Relaxed structures from a DFT study of interstitial W in InP (F-43m)

They can include metastable forms and reference structures, such as a clean host or a free molecule. Learned potentials proposed many of the starting structures, and made any amorphous part.

A periodic cell (In27P27W, charge +4), relaxed in r2SCAN+rVV10:
55
Lattice="-8.8286 0 8.8286 0 8.8286 8.8286 -8.8286 8.8286 0" pbc="T T T"
In -0.088 0.145 0.074
In -2.907 2.945 0.054
In -5.904 5.908 0.251
In -2.858 0.137 2.848
In -0.058 2.928 2.884
In -5.872 2.946 2.982
In -8.81 5.903 2.954
In -2.957 5.856 2.971
In -5.903 8.802 2.95
P -4.422 4.411 4.431
P -7.347 7.342 4.42
P -10.283 10.312 4.457
In -5.89 0.16 5.888
In -2.971 2.948 5.878
In -8.799 2.955 5.9
In -11.524 5.907 5.864
In -5.884 5.887 5.886
In -0.229 5.909 5.905
In -8.816 8.799 5.867
In -2.948 8.805 5.907
In -5.883 11.487 5.881
P -7.346 4.416 7.349
P -4.417 7.344 7.35
P -10.27 7.383 7.407
P -7.392 10.245 7.399
P -13.217 10.294 7.386
P -10.328 13.196 7.389
In -5.897 2.955 8.799
In -8.808 5.858 8.813
In -2.955 5.904 8.811
In -11.755 8.845 8.847
In -5.862 8.8 8.82
In -8.828 11.766 8.832
P -10.3 4.452 10.303
P -13.189 7.381 10.335
P -7.403 7.388 10.274
P -16.142 10.316 10.315
P -10.3 10.316 10.296
P -4.457 10.317 10.286
P -13.211 13.203 10.268
P -7.383 13.189 10.339
P -10.293 16.161 10.296
In -5.871 5.912 11.539
In -8.85 8.853 11.751
In -11.766 11.768 11.762
P -10.322 7.387 13.201
P -13.196 10.247 13.2
P -7.386 10.295 13.222
P -10.262 13.196 13.207
P -13.283 16.03 13.31
P -16.047 13.285 13.382
W -14.711 14.69 14.716
P -13.372 13.302 16.047
P -10.324 10.33 16.147
P -16.12 16.025 16.15

A periodic cell (In27P27W, charge +4, atomic moments summing to 1.5 μB), relaxed in r2SCAN+rVV10:
55
Lattice="-8.8286 0 8.8286 0 8.8286 8.8286 -8.8286 8.8286 0" pbc="T T T"
In -0.097 0.111 0.098
In -2.893 2.908 0.068
In -5.886 5.896 0.24
In -2.851 0.104 2.842
In -0.063 2.9 2.871
In -5.874 2.954 2.979
In -8.802 5.882 2.971
In -2.962 5.864 2.97
In -5.895 8.796 2.965
P -4.416 4.408 4.428
P -7.346 7.337 4.425
P -10.285 10.295 4.457
In -5.887 0.198 5.885
In -8.808 2.959 5.902
In -2.961 2.953 5.876
In -11.543 5.909 5.881
In -5.881 5.88 5.887
In -0.222 5.907 5.888
In -8.805 8.798 5.875
In -2.958 8.803 5.9
In -5.885 11.536 5.881
P -7.348 4.412 7.35
P -4.414 7.339 7.349
P -10.267 7.387 7.407
P -13.207 10.305 7.39
P -7.382 10.259 7.391
P -10.316 13.201 7.382
In -5.893 2.958 8.8
In -8.804 5.865 8.808
In -2.961 5.883 8.8
In -5.869 8.796 8.808
In -8.823 11.769 8.833
In -11.753 8.846 8.851
P -10.3 4.454 10.301
P -13.191 7.386 10.339
P -7.403 7.391 10.266
P -16.134 10.298 10.311
P -10.3 10.323 10.297
P -4.462 10.299 10.294
P -13.215 13.204 10.268
P -7.379 13.195 10.338
P -10.295 16.123 10.302
In -5.889 5.897 11.54
In -8.85 8.852 11.746
In -11.77 11.772 11.763
P -10.326 7.391 13.196
P -13.206 10.261 13.209
P -7.395 10.307 13.214
P -10.276 13.202 13.219
P -16.086 13.301 13.336
P -13.306 16.07 13.307
W -14.716 14.713 14.717
P -10.314 10.305 16.15
P -13.339 13.312 16.092
P -16.112 16.067 16.14

A periodic cell (In27P27W, charge +2), relaxed in r2SCAN+rVV10:
55
Lattice="-8.8286 0 8.8286 0 8.8286 8.8286 -8.8286 8.8286 0" pbc="T T T"
In -2.917 2.914 0.036
In -6.001 5.971 0.05
In -0.069 2.906 2.873
In -5.876 3.058 2.894
In -5.913 8.769 2.914
P -4.418 4.466 4.412
P -7.385 7.344 4.417
P -10.344 10.28 4.424
In -11.73 5.974 5.811
In -5.876 0.583 5.919
In -2.898 3.048 5.856
In -8.889 3.053 5.925
In -5.901 5.912 5.895
In -8.904 8.774 5.876
In -2.909 8.761 5.912
In -5.931 11.339 5.906
In -0.055 5.953 6.002
P -7.377 4.468 7.383
P -10.356 7.343 7.403
P -4.413 7.335 7.382
P -10.265 13.257 7.402
P -7.446 10.141 7.45
P -13.143 10.547 7.488
In -0.014 8.825 8.823
In -11.804 8.867 8.829
In -11.78 14.701 8.841
In -5.921 3.07 8.907
In -8.837 5.913 8.863
In -5.884 8.755 8.891
In -8.847 11.737 8.855
P -10.32 4.424 10.291
P -13.24 7.34 10.263
P -16.167 10.283 10.283
P -10.306 10.277 10.337
P -4.463 10.309 10.305
P -7.409 13.281 10.263
P -10.322 16.177 10.304
P -7.364 7.327 10.388
P -13.215 13.277 10.379
In -11.769 5.9 11.767
In -3.008 8.818 11.762
In -8.803 8.852 11.818
In -11.779 11.746 11.798
In -8.853 14.724 11.778
In -14.594 14.805 11.782
P -10.257 7.331 13.242
P -13.197 10.163 13.207
P -7.451 10.521 13.167
P -10.354 13.278 13.233
P -16.103 13.075 13.411
P -13.463 16.317 13.56
W -14.738 14.428 14.691
P -15.914 16.279 15.92
P -13.407 13.142 16.055
P -10.294 10.29 16.164

A periodic cell (In27P27W, charge +2, atomic moments summing to 1.5 μB), relaxed in r2SCAN+rVV10:
55
Lattice="-8.8286 0 8.8286 0 8.8286 8.8286 -8.8286 8.8286 0" pbc="T T T"
In -0.066 0.11 0.049
In -5.938 5.91 0.186
In -2.903 0.116 2.875
In -5.917 8.808 2.943
In -5.873 2.941 2.973
In -2.954 5.879 2.96
P -4.418 4.418 4.426
P -7.369 7.337 4.416
P -10.276 10.331 4.423
In -11.581 5.904 5.84
In -5.885 0.087 5.888
In -8.798 2.933 5.905
In -2.963 2.938 5.875
In -5.89 5.892 5.89
In -0.17 5.902 5.928
In -8.84 8.813 5.864
In -2.944 8.808 5.917
In -5.9 11.552 5.881
P -7.352 4.416 7.36
P -4.409 7.332 7.37
P -10.28 7.365 7.384
P -7.385 10.237 7.391
P -13.231 10.283 7.368
P -10.329 13.191 7.386
In -5.898 2.935 8.807
In -11.782 3.019 8.822
In -8.813 5.879 8.826
In -11.771 8.823 8.834
In -5.86 8.808 8.838
In -8.832 11.748 8.835
In -11.772 14.709 8.835
P -10.31 4.45 10.295
P -13.224 7.368 10.323
P -7.369 7.367 10.294
P -16.174 10.326 10.325
P -10.302 10.282 10.306
P -4.436 10.343 10.269
P -13.221 13.187 10.276
P -7.383 13.187 10.337
P -10.301 16.179 10.304
In -5.842 5.901 11.612
In -8.841 3.014 11.752
In -8.832 8.826 11.773
In -11.773 11.747 11.777
In -8.832 14.711 11.773
P -10.317 7.37 13.232
P -13.219 10.236 13.221
P -7.363 10.281 13.237
P -10.261 13.181 13.224
P -13.196 16.101 13.236
P -16.062 13.292 13.378
W -14.713 14.802 14.71
P -13.389 13.325 16.042
P -10.332 10.336 16.171
P -16.201 16.102 16.218

A periodic cell (In27P27W, charge +2, atomic moments summing to 2.9 μB), relaxed in r2SCAN+rVV10:
55
Lattice="-8.8286 0 8.8286 0 8.8286 8.8286 -8.8286 8.8286 0" pbc="T T T"
In -0.06 0.119 0.061
In -5.91 5.901 0.135
In -2.889 0.122 2.887
In -8.83 5.889 2.949
In -5.898 8.789 2.942
In -5.885 2.959 2.954
In -2.951 5.862 2.95
P -4.419 4.408 4.423
P -7.361 7.336 4.42
P -10.273 10.321 4.453
In -5.883 0.167 5.89
In -8.819 2.956 5.892
In -2.95 2.96 5.887
In -11.644 5.895 5.87
In -5.887 5.881 5.889
In -0.132 5.894 5.904
In -8.836 8.791 5.881
In -2.94 8.788 5.897
In -5.889 11.523 5.886
P -7.353 4.409 7.357
P -4.414 7.335 7.363
P -10.293 7.351 7.387
P -7.397 10.226 7.4
P -13.215 10.312 7.387
P -10.311 13.215 7.386
In -11.786 2.965 8.82
In -5.888 2.958 8.823
In -8.825 5.863 8.825
In -2.945 5.89 8.83
In -11.765 8.824 8.839
In -5.879 8.79 8.836
In -8.831 11.754 8.834
P -10.303 4.413 10.301
P -13.217 7.353 10.313
P -7.386 7.351 10.294
P -16.15 10.318 10.329
P -10.301 10.292 10.305
P -4.453 10.32 10.275
P -13.217 13.213 10.292
P -7.382 13.215 10.317
P -10.301 16.182 10.305
In -5.869 5.894 11.641
In -8.82 2.968 11.778
In -8.837 8.825 11.767
In -11.772 11.752 11.774
P -10.31 7.352 13.216
P -13.205 10.223 13.207
P -7.382 10.312 13.22
P -10.288 13.213 13.224
P -13.222 16.167 13.221
P -16.075 13.25 13.357
W -14.711 14.875 14.722
P -13.363 13.251 16.075
P -10.329 10.319 16.153
P -16.212 16.17 16.208

A periodic cell (In27P27W), relaxed in r2SCAN+rVV10:
55
Lattice="-8.8286 0 8.8286 0 8.8286 8.8286 -8.8286 8.8286 0" pbc="T T T"
In -5.889 3.048 2.891
In -5.931 8.789 2.871
In -0.179 2.826 2.957
P -4.411 4.449 4.42
P -7.392 7.351 4.404
P -10.493 10.153 4.402
In -5.965 11.404 5.744
In -11.719 5.97 5.85
In -8.848 3.036 5.913
In -2.909 2.998 5.869
In -5.902 5.912 5.89
In -2.871 8.748 5.878
In -8.94 8.77 5.862
In -8.725 14.581 5.905
In -5.765 0.548 6.063
P -7.346 4.449 7.413
P -4.402 7.348 7.356
P -7.433 10.178 7.357
P -10.253 13.237 7.354
P -10.312 7.319 7.455
P -13.085 10.587 7.609
In -14.787 5.996 8.834
In -5.895 8.801 8.833
In -8.815 11.752 8.826
In -11.736 14.701 8.788
In -8.799 5.887 8.928
In -11.745 8.858 8.891
In -14.767 11.888 9.018
P -4.476 10.359 10.242
P -7.383 13.307 10.249
P -10.343 4.384 10.288
P -13.209 7.32 10.295
P -16.268 10.25 10.27
P -10.334 16.208 10.263
P -7.287 7.338 10.387
P -10.209 10.273 10.375
P -13.133 13.291 10.355
In -3.206 8.699 11.712
In -8.867 14.752 11.732
In -11.728 5.899 11.796
In -11.738 11.74 11.8
In -14.576 14.727 11.809
In -8.728 8.818 11.878
P -15.993 12.914 12.995
P -13.166 10.129 13.174
P -7.347 10.463 13.247
P -10.317 13.291 13.24
P -10.181 7.275 13.293
P -13.432 16.308 13.631
W -14.844 14.481 14.635
P -13.422 13.201 15.972
P -15.91 16.376 16.045
P -10.33 10.336 16.138
In -8.864 8.779 17.522
In -11.824 11.811 17.598

A periodic cell (In27P27W, atomic moments summing to 1.5 μB), relaxed in r2SCAN+rVV10:
55
Lattice="-8.8286 0 8.8286 0 8.8286 8.8286 -8.8286 8.8286 0" pbc="T T T"
In -0.094 0.118 0.043
In -2.95 0.111 2.945
In -5.894 2.989 2.937
In -8.851 5.933 2.933
P -4.423 4.439 4.418
P -7.365 7.366 4.406
P -10.281 10.36 4.44
In -11.673 5.912 5.786
In -5.844 11.457 5.829
In -5.879 0.186 5.894
In -8.839 2.967 5.882
In -2.945 2.995 5.89
In -5.897 5.908 5.889
In -8.852 8.823 5.877
In -2.88 8.756 5.894
In -8.835 14.697 6.141
P -7.362 4.423 7.358
P -10.293 7.344 7.357
P -4.413 7.355 7.372
P -7.38 10.234 7.387
P -13.197 10.36 7.396
P -10.354 13.224 7.451
In -11.818 3.039 8.816
In -5.896 2.975 8.845
In -8.82 5.895 8.841
In -11.8 8.789 8.819
In -8.842 11.74 8.848
In -6.077 14.69 8.82
In -2.965 5.902 8.868
In -5.885 8.811 8.861
P -13.283 7.264 10.229
P -10.315 4.442 10.305
P -7.334 7.329 10.333
P -10.285 10.21 10.31
P -16.195 10.337 10.323
P -4.437 10.357 10.273
P -13.201 13.223 10.312
P -7.428 13.235 10.337
P -10.334 16.235 10.313
In -14.726 8.771 11.688
In -11.746 11.72 11.749
In -14.582 14.764 11.747
In -8.839 3.013 11.782
In -11.775 5.923 11.788
In -8.817 8.767 11.821
P -13.164 10.137 13.166
P -7.38 10.346 13.204
P -15.928 13.122 13.155
P -10.275 13.226 13.178
P -10.222 7.254 13.312
P -13.227 16.276 13.293
W -14.955 14.423 14.872
P -13.214 13.2 15.924
P -10.361 10.361 16.169
P -16.15 16.438 16.214

A periodic cell (In27P27W, charge -2), relaxed in r2SCAN+rVV10:
55
Lattice="-8.8286 0 8.8286 0 8.8286 8.8286 -8.8286 8.8286 0" pbc="T T T"
In -2.948 3.106 0.161
In -0.327 0.287 0.251
In -11.758 8.79 3.065
P -7.36 7.326 4.342
P -4.447 4.358 4.364
P -10.191 10.394 4.411
P -12.666 7.729 5.116
In -11.172 5.768 5.646
In -5.9 5.853 5.833
In -3.112 2.741 5.853
In -8.778 8.853 5.861
In -0.426 5.95 6.077
P -13.469 10.049 7.219
P -7.33 4.364 7.344
P -4.434 7.351 7.316
P -7.243 10.298 7.33
P -10.098 7.286 7.393
P -10.557 13.077 7.396
In -11.854 8.693 8.651
In -8.848 11.734 8.738
In -3.025 5.862 8.834
In -14.71 11.628 8.757
In -8.684 5.867 8.915
In -5.84 8.834 8.854
P -13.378 7.244 10.113
P -10.32 10.158 10.146
P -7.26 13.198 10.078
P -13.295 13.16 10.222
P -4.353 10.282 10.342
P -10.183 4.468 10.435
P -7.212 7.328 10.386
P -16.251 10.424 10.414
P -10.402 16.133 10.358
In -14.746 8.76 11.625
In -11.747 11.708 11.617
In -8.687 14.676 11.553
In -11.872 5.92 11.696
In -8.838 8.803 11.731
In -5.939 11.726 11.718
In -14.429 14.769 11.834
In -17.397 12.071 12.064
P -10.02 13.023 12.976
P -13.26 10.243 13.082
P -10.432 7.411 13.191
P -7.315 10.167 13.236
P -16.181 13.544 13.85
W -14.066 14.596 14.455
In -14.595 11.71 14.626
In -11.823 8.907 14.701
In -8.748 11.663 14.706
In -15.133 17.183 14.774
P -12.901 13.295 15.974
P -10.447 10.463 16.193
P -16.809 16.352 16.463
In -14.914 14.814 17.199

A periodic cell (In27P27W, charge -2, atomic moments summing to 1.4 μB), relaxed in r2SCAN+rVV10:
55
Lattice="-8.8286 0 8.8286 0 8.8286 8.8286 -8.8286 8.8286 0" pbc="T T T"
In -2.99 3.11 0.126
In -0.348 0.254 0.249
In -11.856 8.81 3.085
P -7.367 7.332 4.334
P -4.449 4.373 4.372
P -10.236 10.366 4.404
P -12.584 7.665 5.196
In -11.189 5.618 5.767
In -5.908 5.868 5.836
In -8.83 8.819 5.848
In -3.079 2.793 5.862
In -0.256 5.93 6.057
P -7.339 4.37 7.341
P -4.443 7.364 7.317
P -13.429 10.114 7.26
P -7.324 10.279 7.321
P -10.109 7.246 7.403
P -10.48 13.117 7.371
In -11.834 8.694 8.651
In -3.003 5.87 8.806
In -5.867 8.855 8.838
In -14.71 11.674 8.776
In -8.862 11.727 8.773
In -8.676 5.869 8.933
P -13.338 7.252 10.139
P -7.277 13.22 10.088
P -10.324 10.153 10.173
P -13.269 13.182 10.22
P -4.391 10.304 10.331
P -10.212 4.461 10.402
P -7.219 7.345 10.377
P -16.249 10.406 10.389
P -10.457 16.154 10.393
In -14.737 8.768 11.627
In -11.757 11.708 11.626
In -8.722 14.695 11.561
In -11.844 5.919 11.722
In -8.832 8.792 11.747
In -5.953 11.751 11.724
In -14.364 14.857 11.802
In -17.48 12.002 11.995
P -10.018 13.012 12.976
P -13.265 10.248 13.095
P -10.387 7.378 13.225
P -7.311 10.177 13.237
P -16.126 13.536 13.582
W -14.06 14.691 14.461
In -14.69 11.679 14.609
In -11.815 8.897 14.699
In -8.751 11.651 14.711
In -15.079 17.284 14.82
P -13.001 13.138 15.895
P -10.447 10.45 16.2
P -16.74 16.355 16.488
In -14.85 14.814 17.246

A periodic cell (In27P27W, charge -4), relaxed in r2SCAN+rVV10:
55
Lattice="-8.8286 0 8.8286 0 8.8286 8.8286 -8.8286 8.8286 0" pbc="T T T"
In -0.169 0.405 0.26
In -5.981 5.847 0.332
In -2.772 5.794 3.072
In -8.645 11.958 3.416
P -10.423 10.087 4.205
P -7.356 7.339 4.412
P -4.372 4.292 4.461
In -8.979 8.777 5.841
In -11.776 11.481 5.831
In -5.865 5.836 5.866
P -7.417 10.326 7.162
P -10.18 13.012 7.227
P -10.351 7.181 7.326
P -4.367 7.323 7.314
P -7.332 4.363 7.363
P -13.236 10.135 7.461
In -11.937 3.367 8.605
In -5.89 8.957 8.611
In -11.558 14.621 8.583
In -14.669 11.728 8.833
In -8.812 5.835 8.899
In -11.71 8.685 8.908
In -8.806 11.61 8.869
P -7.181 7.388 10.125
P -4.433 10.434 10.098
P -12.954 13.104 10.091
P -10.262 16.124 10.189
P -10.236 4.293 10.36
P -10.144 10.052 10.418
P -13.164 7.271 10.487
P -16.146 10.483 10.473
P -7.421 13.044 10.494
In -5.133 6.241 11.271
In -3.138 8.677 11.454
In -14.672 8.857 11.79
In -11.672 11.636 11.757
In -8.844 14.703 11.769
In -5.864 11.563 11.89
In -8.604 8.536 11.951
P -7.484 5.696 12.481
P -10.242 13.168 13.23
P -13.238 10.334 13.277
P -13.311 16.553 13.372
P -10.189 7.228 13.487
P -7.233 10.071 13.476
W -14.613 14.643 13.986
In -15.204 11.9 14.144
In -11.88 14.552 14.602
In -11.75 8.825 14.68
In -8.779 11.678 14.695
In -17.293 14.667 15.024
In -14.877 17.263 15.239
P -13.824 13.396 16.077
P -10.431 10.442 16.204
P -16.483 16.27 16.864

A periodic cell (In27P27W, charge -4, atomic moments summing to 1.4 μB), relaxed in r2SCAN+rVV10:
55
Lattice="-8.8286 0 8.8286 0 8.8286 8.8286 -8.8286 8.8286 0" pbc="T T T"
In -5.537 5.473 0.165
In -2.754 0.209 2.738
In -2.776 5.9 3.138
P -4.418 4.365 4.434
P -7.395 7.359 4.356
P -10.229 10.414 4.366
In -5.924 5.886 5.851
In -8.928 8.804 5.867
In -3.132 9.04 5.91
In -11.791 11.693 5.9
In -8.994 14.879 6.533
P -7.467 10.377 7.224
P -7.359 4.352 7.327
P -10.321 7.228 7.332
P -4.475 7.381 7.337
P -13.174 10.149 7.368
P -10.447 13.083 7.551
In -5.904 9.022 8.655
In -14.767 11.595 8.763
In -11.908 3.438 8.889
In -3.086 5.85 8.859
In -8.78 5.856 8.871
In -11.691 8.737 8.909
In -8.874 11.605 8.946
P -7.229 7.454 10.072
P -16.337 10.238 10.198
P -4.396 10.416 10.196
P -10.306 16.149 10.189
P -13.25 13.051 10.258
P -13.137 7.236 10.4
P -7.334 13.095 10.373
P -10.109 4.416 10.514
P -10.136 10.005 10.511
In -5.648 6.024 11.53
In -14.759 8.812 11.603
In -11.724 11.595 11.746
In -8.822 14.69 11.687
In -5.907 11.619 11.871
In -17.24 11.963 12.017
In -8.566 8.334 12.1
P -12.927 16.311 12.963
P -7.58 5.885 13.054
P -10.253 13.162 13.146
P -13.425 10.349 13.153
P -7.278 10.124 13.408
P -10.41 7.401 13.641
In -15.385 11.912 14.122
In -11.781 14.687 14.549
In -8.859 11.687 14.711
In -14.505 17.384 14.681
W -15.129 14.623 15.075
P -13.419 13.029 15.602
P -10.513 10.519 16.254
P -15.788 16.289 16.701
In -8.984 8.814 17.395

A periodic cell (In27P27W, charge +6), relaxed in r2SCAN+rVV10:
55
Lattice="-8.8286 0 8.8286 0 8.8286 8.8286 -8.8286 8.8286 0" pbc="T T T"
In -0.135 0.123 0.136
In -2.813 2.802 0.126
In -5.888 5.926 0.292
In -2.796 0.13 2.805
In -0.13 2.795 2.815
In -5.87 2.969 2.974
In -8.79 5.881 2.987
In -2.977 5.855 2.979
In -5.897 8.782 2.992
P -4.421 4.405 4.429
P -7.34 7.323 4.436
P -10.287 10.277 4.495
In -5.894 0.293 5.883
In -8.802 2.971 5.899
In -2.97 2.969 5.88
In -11.483 5.927 5.888
In -5.885 5.862 5.893
In -0.29 5.926 5.878
In -8.783 8.779 5.884
In -2.988 8.785 5.896
In -5.894 11.487 5.887
P -4.428 7.327 7.345
P -7.352 4.406 7.355
P -10.262 7.408 7.431
P -13.196 10.326 7.412
P -7.399 10.262 7.407
P -10.322 13.206 7.389
In -5.9 2.97 8.805
In -8.798 5.858 8.8
In -2.982 5.886 8.795
In -5.872 8.786 8.788
In -8.835 11.777 8.835
In -11.748 8.866 8.862
P -10.299 4.462 10.304
P -13.177 7.406 10.348
P -7.429 7.417 10.257
P -16.114 10.276 10.312
P -10.311 10.35 10.299
P -4.479 10.28 10.296
P -13.221 13.209 10.281
P -7.385 13.2 10.329
P -10.295 16.094 10.305
In -5.898 5.933 11.486
In -8.869 8.875 11.736
In -11.778 11.78 11.77
P -10.345 7.413 13.174
P -13.205 10.265 13.206
P -7.415 10.331 13.187
P -10.279 13.2 13.216
P -16.062 13.365 13.369
P -13.359 16.069 13.364
W -14.713 14.7 14.72
P -10.306 10.278 16.116
P -13.366 13.364 16.065
P -16.071 16.069 16.073

A periodic cell (In27P27W, charge -3, atomic moments summing to 0.6 μB), relaxed in r2SCAN+rVV10:
55
Lattice="-8.8286 0 8.8286 0 8.8286 8.8286 -8.8286 8.8286 0" pbc="T T T"
In -0.188 0.28 0.227
In -5.972 5.878 0.175
In -2.776 5.83 3.06
In -8.616 11.9 3.341
P -10.407 10.165 4.275
P -4.386 4.348 4.442
P -7.393 7.343 4.404
In -5.891 5.862 5.858
In -8.997 8.764 5.861
In -11.786 11.58 5.85
In -8.56 14.724 6.21
P -7.455 10.317 7.187
P -4.395 7.355 7.297
P -10.222 13.088 7.271
P -7.324 4.364 7.364
P -10.283 7.184 7.426
P -13.223 10.138 7.403
In -2.811 5.837 8.621
In -5.879 8.983 8.622
In -11.815 3.347 8.657
In -14.686 11.679 8.8
In -11.724 8.708 8.896
In -8.833 11.649 8.86
In -8.717 5.846 8.966
P -4.421 10.46 10.111
P -12.991 13.078 10.081
P -7.1 7.409 10.191
P -10.37 16.151 10.267
P -10.164 4.324 10.42
P -13.174 7.242 10.415
P -10.172 10.094 10.396
P -16.175 10.413 10.409
P -7.446 13.149 10.411
In -14.025 14.932 11.395
In -3.151 8.798 11.569
In -14.699 8.805 11.736
In -11.71 11.634 11.763
In -5.878 11.693 11.805
In -8.907 14.706 11.797
In -8.639 8.591 11.894
P -7.52 5.676 12.643
P -13.294 10.303 13.226
P -10.266 13.123 13.268
P -7.23 10.144 13.352
P -10.208 7.294 13.451
P -13.007 16.278 13.475
In -15.278 11.812 14.096
W -14.59 14.544 14.084
In -11.782 8.864 14.664
In -8.759 11.662 14.715
In -11.759 14.389 14.896
In -14.816 17.368 14.963
P -13.832 13.184 16.037
P -10.405 10.403 16.199
P -16.366 16.361 16.679

A periodic cell (In27P27W, charge -3, atomic moments summing to 2.1 μB), relaxed in r2SCAN+rVV10:
55
Lattice="-8.8286 0 8.8286 0 8.8286 8.8286 -8.8286 8.8286 0" pbc="T T T"
In -0.181 0.145 0.164
In -2.854 5.848 3.024
P -4.415 4.35 4.426
P -7.399 7.338 4.405
P -10.31 10.304 4.36
In -5.896 5.866 5.864
In -8.937 8.794 5.882
In -11.794 11.655 5.88
In -8.938 14.834 6.142
P -7.433 10.365 7.213
P -7.323 4.326 7.336
P -4.41 7.355 7.315
P -10.252 7.213 7.412
P -13.183 10.108 7.368
P -10.294 13.097 7.392
In -5.833 9.024 8.615
In -11.707 3.375 8.723
In -14.705 11.602 8.75
In -2.914 5.852 8.755
In -8.699 5.836 8.918
In -11.691 8.719 8.911
In -8.843 11.613 8.911
In -5.988 14.68 8.9
P -7.071 7.411 10.072
P -4.377 10.499 10.123
P -13.074 12.992 10.124
P -13.225 7.24 10.34
P -16.211 10.351 10.345
P -10.425 16.177 10.348
P -7.451 13.18 10.384
P -10.098 4.379 10.484
P -10.113 10.013 10.457
In -14.275 14.769 11.396
In -14.719 8.798 11.716
In -3.042 9.001 11.678
In -11.678 11.578 11.757
In -5.899 11.706 11.775
In -8.935 14.696 11.818
In -8.519 8.377 11.979
In -17.318 11.963 12.151
P -7.591 5.881 12.848
P -12.832 15.999 13.13
P -13.365 10.357 13.198
P -7.189 10.11 13.314
P -10.248 13.066 13.282
P -10.444 7.422 13.41
In -15.287 11.904 14.121
W -14.469 14.654 14.289
In -11.903 8.974 14.711
In -8.73 11.594 14.694
In -14.666 17.361 14.836
In -11.671 14.378 14.939
P -13.734 13.082 16.047
P -10.386 10.391 16.218
P -16.359 16.284 16.493

A periodic cell (In27P27W, charge -1, atomic moments summing to 0.7 μB), relaxed in r2SCAN+rVV10:
55
Lattice="-8.8286 0 8.8286 0 8.8286 8.8286 -8.8286 8.8286 0" pbc="T T T"
In -0.328 0.264 0.243
In -11.744 8.912 3.034
P -7.354 7.339 4.342
P -4.446 4.376 4.373
P -10.187 10.42 4.428
In -11.189 5.733 5.682
In -5.901 5.865 5.837
In -5.819 11.637 5.824
In -3.093 2.801 5.869
In -8.781 8.846 5.854
In -0.338 5.93 6.122
P -13.436 10.08 7.23
P -7.335 4.368 7.332
P -4.434 7.349 7.325
P -10.122 7.293 7.378
P -7.282 10.273 7.369
P -10.521 13.097 7.427
In -11.835 8.723 8.67
In -14.721 11.642 8.744
In -3.021 5.878 8.845
In -8.852 11.73 8.788
In -8.688 5.878 8.889
In -5.842 8.814 8.865
In -11.801 3.107 8.956
P -13.342 7.267 10.134
P -7.269 13.221 10.097
P -10.306 10.145 10.186
P -13.265 13.128 10.212
P -4.391 10.317 10.326
P -10.221 4.49 10.382
P -7.221 7.311 10.388
P -16.247 10.417 10.392
P -10.43 16.162 10.393
In -14.74 8.776 11.632
In -11.738 11.692 11.646
In -8.703 14.701 11.571
In -11.858 5.926 11.717
In -5.95 11.755 11.737
In -8.828 8.776 11.759
In -14.448 14.709 11.774
In -17.461 12.061 11.963
P -10.021 13.03 12.985
P -13.248 10.231 13.111
P -10.386 7.36 13.229
P -7.315 10.178 13.233
P -16.18 13.464 13.759
P -12.707 16.451 13.781
W -14.115 14.634 14.415
In -11.8 8.877 14.711
In -8.754 11.659 14.706
In -15.099 17.256 14.787
P -12.974 13.25 15.915
P -10.445 10.454 16.197
P -16.735 16.353 16.481
In -14.864 14.821 17.265

A periodic cell (In27P27W, charge -1, atomic moments summing to 2.1 μB), relaxed in r2SCAN+rVV10:
55
Lattice="-8.8286 0 8.8286 0 8.8286 8.8286 -8.8286 8.8286 0" pbc="T T T"
In -0.139 0.108 0.103
In -2.965 5.89 2.93
In -5.909 8.816 2.907
P -4.431 4.39 4.396
P -7.375 7.333 4.383
P -10.302 10.305 4.364
In -11.485 5.687 5.841
In -8.906 8.777 5.843
In -8.724 2.85 5.88
In -3.009 2.851 5.859
In -5.896 5.877 5.862
In -5.947 11.655 5.859
In -0.099 5.884 5.951
P -4.418 7.362 7.319
P -7.431 10.227 7.34
P -10.371 13.159 7.334
P -7.324 4.379 7.36
P -10.225 7.248 7.403
P -13.296 10.231 7.371
In -11.783 3.089 8.782
In -2.94 5.87 8.753
In -11.791 8.741 8.767
In -5.888 8.848 8.795
In -14.696 11.735 8.829
In -8.882 11.721 8.81
In -6.02 14.741 8.825
In -8.715 5.881 8.892
P -4.424 10.385 10.202
P -13.166 13.186 10.205
P -10.259 4.438 10.324
P -13.289 7.318 10.274
P -7.231 7.337 10.338
P -10.301 10.187 10.275
P -16.211 10.358 10.348
P -7.406 13.186 10.278
P -10.367 16.157 10.297
In -3.009 8.882 11.661
In -11.75 11.731 11.729
In -8.828 14.707 11.714
In -14.408 14.784 11.697
In -8.783 8.778 11.77
In -5.906 11.754 11.754
In -17.607 11.865 11.867
P -10.32 7.355 13.236
P -7.284 10.2 13.248
P -13.257 10.28 13.197
P -10.13 13.083 13.155
P -16.171 13.339 13.384
P -12.774 16.49 13.609
W -14.212 14.699 14.335
In -11.779 8.856 14.692
In -14.8 17.521 14.823
P -10.351 10.366 16.172
P -13.418 13.257 16.163
P -16.408 16.243 16.325

A periodic cell (In27P27W, charge +1, atomic moments summing to 0.7 μB), relaxed in r2SCAN+rVV10:
55
Lattice="-8.8286 0 8.8286 0 8.8286 8.8286 -8.8286 8.8286 0" pbc="T T T"
In -5.96 5.957 0.025
In -0.092 2.881 2.874
In -5.878 3.037 2.908
In -5.913 8.766 2.875
P -4.4 4.454 4.413
P -7.379 7.345 4.401
P -10.371 10.242 4.402
In -11.739 5.948 5.831
In -5.917 11.35 5.83
In -8.87 3.028 5.907
In -2.869 3.042 5.859
In -5.896 5.905 5.883
In -2.89 8.749 5.894
In -8.901 8.771 5.866
In -5.804 0.515 5.976
In -8.788 14.738 5.985
P -7.361 4.447 7.381
P -10.334 7.326 7.404
P -4.409 7.335 7.366
P -7.417 10.147 7.41
P -10.244 13.272 7.393
P -13.094 10.55 7.509
In -11.761 8.859 8.848
In -8.811 11.748 8.831
In -2.982 11.784 8.81
In -11.77 14.7 8.824
In -5.916 3.039 8.917
In -8.824 5.893 8.87
In -5.887 8.756 8.873
P -10.335 4.403 10.277
P -13.207 7.323 10.266
P -16.207 10.254 10.255
P -10.25 10.282 10.34
P -4.468 10.319 10.281
P -7.383 13.283 10.268
P -10.326 16.191 10.286
P -7.34 7.312 10.383
P -13.193 13.268 10.356
In -3.054 8.8 11.738
In -11.738 5.902 11.781
In -8.769 8.834 11.836
In -11.759 11.739 11.787
In -14.622 14.731 11.793
In -8.855 14.732 11.754
P -13.172 10.128 13.176
P -7.39 10.463 13.215
P -10.334 13.275 13.226
P -10.213 7.306 13.268
P -16.087 12.96 13.271
P -13.415 16.303 13.537
W -14.825 14.451 14.633
P -13.415 13.171 16.004
P -15.916 16.344 16.043
P -10.33 10.32 16.151
In -8.869 8.809 17.574
